Relaxed structures: Co3Ni2Al5

Films of Co3Ni2Al5 were cut with (110) or (101) faces. Each has the bulk's composition, and bare surfaces. Indices refer to the conventional cell of the ordered crystal (P4/mmm). On the cubic axes of the simpler crystal in which Co and Ni aren't told apart, (110) is of the type {110} and (101) is of the type {510}. The in-plane lattice was held at the bulk's, and all atoms relaxed.

Co3Ni2Al5 (P4/mmm), relaxed in r2SCAN:
{"group": "P4/mmm", "cell": {"a": 2.819, "c": 14.41}, "sites": [["Al", "1a", 0, 0, 0], ["Al", "2g", 0, 0, 0.2035], ["Al", "2g", 0, 0, 0.4013], ["Co", "1d", 0.5, 0.5, 0.5], ["Co", "2h", 0.5, 0.5, 0.3032], ["Ni", "2h", 0.5, 0.5, 0.1032]]}

Co3Ni2Al5 (P4/mmm), relaxed in PBEsol:
{"group": "P4/mmm", "cell": {"a": 2.819, "c": 14.406}, "sites": [["Al", "1a", 0, 0, 0], ["Al", "2g", 0, 0, 0.2037], ["Al", "2g", 0, 0, 0.4013], ["Co", "1d", 0.5, 0.5, 0.5], ["Co", "2h", 0.5, 0.5, 0.303], ["Ni", "2h", 0.5, 0.5, 0.103]]}

The (110) surface of Co3Ni2Al5 (P4/mmm), 8.0 Å film, relaxed in r2SCAN:
40
Lattice="14.4107 0 0 0 3.9867 0 0 0 18.979" pbc="T T F"
Al 2.946 1.993 6.404
Al 5.786 1.993 6.411
Al 8.625 1.993 6.411
Al 11.465 1.993 6.404
Al 0 1.993 6.451
Ni 1.474 0 6.618
Co 4.355 0 6.568
Co 7.205 0 6.573
Co 10.056 0 6.568
Ni 12.937 0 6.618
Al 0 0 8.495
Al 2.977 0 8.485
Al 5.793 0 8.485
Al 8.618 0 8.485
Al 11.434 0 8.485
Ni 1.507 1.993 8.528
Co 4.379 1.993 8.508
Co 7.205 1.993 8.504
Co 10.032 1.993 8.508
Ni 12.904 1.993 8.528
Ni 1.507 0 10.451
Co 4.379 0 10.471
Co 7.205 0 10.475
Co 10.032 0 10.471
Ni 12.904 0 10.451
Al 0 1.993 10.484
Al 2.977 1.993 10.494
Al 5.793 1.993 10.494
Al 8.618 1.993 10.494
Al 11.434 1.993 10.494
Ni 1.474 1.993 12.361
Co 4.355 1.993 12.411
Co 7.205 1.993 12.406
Co 10.056 1.993 12.411
Ni 12.937 1.993 12.361
Al 0 0 12.528
Al 2.946 0 12.575
Al 5.786 0 12.568
Al 8.625 0 12.568
Al 11.465 0 12.575

The (110) surface of Co3Ni2Al5 (P4/mmm), 8.0 Å film, relaxed in PBEsol:
40
Lattice="14.4057 0 0 0 3.986 0 0 0 18.979" pbc="T T F"
Al 0 1.993 6.447
Al 2.953 1.993 6.397
Al 5.787 1.993 6.393
Al 8.619 1.993 6.393
Al 11.453 1.993 6.397
Ni 1.477 0 6.621
Co 4.362 0 6.576
Co 7.203 0 6.577
Co 10.044 0 6.576
Ni 12.928 0 6.621
Al 0 0 8.496
Al 2.98 0 8.489
Al 5.794 0 8.492
Al 8.612 0 8.492
Al 11.426 0 8.489
Ni 1.505 1.993 8.525
Co 4.379 1.993 8.505
Co 7.203 1.993 8.499
Co 10.027 1.993 8.505
Ni 12.901 1.993 8.525
Ni 1.505 0 10.454
Co 4.379 0 10.474
Co 7.203 0 10.48
Co 10.027 0 10.474
Ni 12.901 0 10.454
Al 0 1.993 10.483
Al 2.98 1.993 10.49
Al 5.794 1.993 10.487
Al 8.612 1.993 10.487
Al 11.426 1.993 10.49
Ni 1.477 1.993 12.358
Co 4.362 1.993 12.403
Co 7.203 1.993 12.402
Co 10.044 1.993 12.403
Ni 12.928 1.993 12.358
Al 0 0 12.532
Al 2.953 0 12.582
Al 5.787 0 12.586
Al 8.619 0 12.586
Al 11.453 0 12.582

The (101) surface of Co3Ni2Al5 (P4/mmm), 11.1 Å film, spin-polarized, relaxed in r2SCAN:
40
Lattice="14.6839 0 0 0 2.819 0 0 0 23.5183" pbc="T T F"
Ni 1.456 1.409 6.549
Al 8.342 0 6.555
Co 4.169 1.409 6.927
Al 11.323 0 7.028
Al 14.36 0 7.393
Co 6.701 1.409 7.565
Co 9.656 1.409 8.02
Al 2.447 0 8.157
Ni 12.62 1.409 8.52
Al 5.117 0 8.756
Al 7.926 0 9.215
Ni 0.664 1.409 9.268
Al 10.787 0 9.733
Co 3.438 1.409 9.874
Al 13.627 0 10.31
Co 6.254 1.409 10.385
Co 9.105 1.409 10.86
Al 1.78 0 10.976
Al 4.562 0 11.52
Ni 11.939 1.409 11.459
Al 7.415 0 11.998
Ni 0.038 1.409 12.059
Al 10.197 0 12.543
Co 2.871 1.409 12.658
Co 5.723 1.409 13.133
Al 13.034 0 13.208
Co 8.539 1.409 13.644
Al 1.189 0 13.786
Al 4.051 0 14.304
Ni 11.313 1.409 14.25
Al 6.86 0 14.762
Ni 14.041 1.409 14.998
Al 9.53 0 15.361
Co 2.321 1.409 15.498
Co 5.276 1.409 15.954
Al 12.301 0 16.125
Al 0.654 0 16.49
Co 7.808 1.409 16.591
Al 3.635 0 16.963
Ni 10.521 1.409 16.969

The (101) surface of Co3Ni2Al5 (P4/mmm), 11.1 Å film, spin-polarized, relaxed in PBEsol:
40
Lattice="14.6789 0 0 0 2.8185 0 0 0 23.5183" pbc="T T F"
Al 8.263 0 6.567
Ni 1.383 1.409 6.621
Al 11.285 0 7.105
Co 4.087 1.409 7.077
Al 14.3 0 7.46
Co 6.698 1.409 7.605
Co 9.582 1.409 8.04
Al 2.43 0 8.189
Ni 12.575 1.409 8.579
Al 5.102 0 8.738
Al 7.878 0 9.219
Ni 0.68 1.409 9.321
Al 10.757 0 9.749
Co 3.452 1.409 9.913
Al 13.619 0 10.344
Co 6.237 1.409 10.387
Co 9.059 1.409 10.836
Al 1.796 0 10.999
Ni 11.893 1.409 11.446
Al 4.581 0 11.528
Al 7.391 0 11.99
Ni 0.08 1.409 12.073
Al 10.177 0 12.519
Co 2.914 1.409 12.682
Co 5.736 1.409 13.131
Al 13.033 0 13.174
Co 8.521 1.409 13.606
Al 1.216 0 13.77
Ni 11.293 1.409 14.198
Al 4.095 0 14.299
Al 6.871 0 14.78
Ni 14.077 1.409 14.939
Al 9.543 0 15.329
Co 2.391 1.409 15.478
Co 5.275 1.409 15.913
Al 12.352 0 16.058
Al 0.688 0 16.413
Co 7.886 1.409 16.442
Ni 10.589 1.409 16.898
Al 3.71 0 16.952
